Magnetic moments of CdCoAs2O7 (C2/c)

The starting structure is that of PdHgP2O7 (C2/c), with Pd replaced by Co, Hg replaced by Cd, and P replaced by As.

Method
VASP relaxed the atoms and the lattice in PBE+U, with PBE PAW potentials (O, Co, As, Cd), a 520 eV cutoff, Gaussian smearing of 0.05 eV, U = 3.32 eV on Co d and 5×5×3 k-points along the computed cell's own vectors. r2SCAN was run once at that geometry, with no U, from the same starting spins. The spins are collinear and spin–orbit coupling is left out, so no moment has an orbital part. An atom's moment is the part within a sphere round it, so the atoms' moments needn't add up to the cell's. In a test, such moments on V to Ni lay typically 0.2 to 0.4 μB from measured ordered moments. In a test, a search of spin orders like the one below ended with antiparallel spins for three in four known antiferromagnets, and with parallel ones for seven in eight ferromagnets.

Computing times, on virtual CPUs of a shared Intel Xeon server
Method | k-points | Work | Runs | Total CPU time
PBE+U (VASP) | 5×5×3 | 1 cell of 22 atoms, relaxed | 7 | 11 h
r2SCAN (VASP) | 5×5×3 | 1 cell of 22 atoms, fixed geometry | 1 | 4.4 h
A total includes any relaxation, mostly from another method's geometry, and further runs for band edges, spin states, other properties or references, whose cells and meshes can differ.

The PBE+U formation energy is against the pure elements, each relaxed by the same method but with no U on Co. It includes the fitted corrections of Wang et al. (2021) that the Materials Project uses: −0.687 eV for each O and −1.638 eV for each Co. In a test on known compounds, such values lay typically 0.05 eV per atom from measured enthalpies, and over 0.18 in one case of ten. It doesn't show whether the crystal is stable against other compounds.

Results
Net spin moment of the 22-atom cell: PBE+U gives 0.00 μB, r2SCAN gives 0.00 μB
Formation energy: PBE+U gives −1.584 eV/atom
Volume: PBE+U gives 15.65 Å³ per atom

In PBE+U the state given has antiparallel spins that cancel, and a gap at the computed k-points. Its spins started with sizes of 4 μB on Co. The crystal was first relaxed from a start with parallel spins, and one other pattern of signs was then tried at that geometry. That lay 3 meV per atom of Co below the first state, so it was relaxed in its turn and is the one given. The first had parallel spins, with a net moment of 6.00 μB for this cell. So small a difference leaves the true order open. The relaxation kept the symmetry of the atoms and their starting spins. Any distortions of under 0.02 Å were then averaged out.

Structure
The crystal is monoclinic (C2/c). Its 22-atom cell in fractional coordinates:
a, b, c = 7.535, 7.535, 9.285 Å; α, β, γ = 98.53°, 98.53°, 41.42°
O 0.015 0.7797 0.1088
O 0.2203 0.985 0.3912
O 0.985 0.2203 0.8912
O 0.7797 0.015 0.6088
O 0.5341 0.4659 0.25
O 0.4659 0.5341 0.75
O 0.651 0.7508 0.7981
O 0.2492 0.349 0.7019
O 0.349 0.2492 0.2019
O 0.7508 0.651 0.2981
O 0.3356 0.872 0.09
O 0.128 0.6644 0.41
O 0.6644 0.128 0.91
O 0.872 0.3356 0.59
Co 0 0 0
Co 0 0 0.5
As 0.2395 0.5437 0.2352
As 0.4563 0.7605 0.2648
As 0.7605 0.4563 0.7648
As 0.5437 0.2395 0.7352
Cd 0.5 0 0
Cd 0 0.5 0.5

Spin moments in μB, in the same order of atoms:
PBE+U: 0.04 −0.04 0.04 −0.04 0.00 0.00 0.00 0.00 0.00 0.00 0.04 −0.04 0.04 −0.04 2.72 −2.72 0.00 0.00 0.00 0.00 0.00 0.00
r2SCAN: 0.05 −0.05 0.05 −0.05 0.00 0.00 0.00 0.00 0.00 0.00 0.05 −0.05 0.05 −0.05 2.69 −2.69 0.00 0.00 0.00 0.00 0.00 0.00